Orthorhombic CuInSbO4 from first principles

This crystal was modelled from AgInSbS4 (Imma) by replacing Ag by Cu, then replacing S by O.

We optimised the atoms and lattice with plane-wave r2SCAN in our DFT code, keeping the symmetry. We then ran the hybrid HSE06 (VASP) on the result. For comparison we relaxed it with PBEsol (our DFT code).

Computing times, on virtual CPUs of a shared AMD EPYC server
Method | k-points | One run
r2SCAN (our DFT code) | 6×6×6 | 75 s on 1 CPU
PBEsol (our DFT code) | 6×6×6 | 49 s on 1 CPU
r2SCAN+D4 (our DFT code) | 6×6×6 | 64 s on 1 CPU
HSE06 (VASP) | 6×6×6 | not given
One run is the wall time to compute the 14-atom cell from scratch, at fixed geometry with those k-points, plus any analysis of its bands, orbitals and charges, which differs between methods. HSE06 (VASP) takes its exact exchange from every second k-point along each axis.

A machine-learned potential finds that this structure, once disturbed, distorts and gains at least 74 meV per atom. HSE06 tends to make a metal's bands too wide and its moments too large, so a GGA is often nearer to measurement. The density of states is a broadened average over interpolated bands, and can be 20% or more from the value at the Fermi level itself.

The crystal is orthorhombic (Imma). Its primitive cell in extended XYZ format, in Å:
14
Lattice="-3.2786 3.1915 4.5343 3.2786 -3.1915 4.5343 3.2786 3.1915 -4.5343" pbc="T T T"
O 0 3.372 2.23
O 3.279 -0.181 2.304
O 3.279 3.011 -2.304
O 0 0.181 6.838
O 1.481 4.787 0.142
O 1.797 -1.596 4.392
O 1.797 1.596 4.676
O 1.481 1.596 -0.142
Cu 3.279 1.596 1.101
Cu 0 1.596 3.433
In 0 3.191 0
In 0 0 0
Sb 1.639 -1.596 2.267
Sb 1.639 1.596 -2.267

At 0 K, r2SCAN finds a vibration that is very soft or unstable.

Property | Method and value
Formation energy (eV/atom) | r2SCAN gives −1.129, PBEsol gives −1.049
Volume per atom (Å³) | r2SCAN gives 13.56, PBEsol gives 13.41
Density of states within 0.4 eV of E_F (states/eV per atom) | r2SCAN gives 0.22, HSE06 gives 0.12, PBEsol gives 0.31
Highest phonon at Γ (cm⁻¹) | PBEsol gives 453

It has no band gap in r2SCAN, and the states at the Fermi level are mainly O p and Sb s. It has none in HSE06 either. The hybrid HSE06 in our DFT code has no result, as it relaxes the crystal to another structure.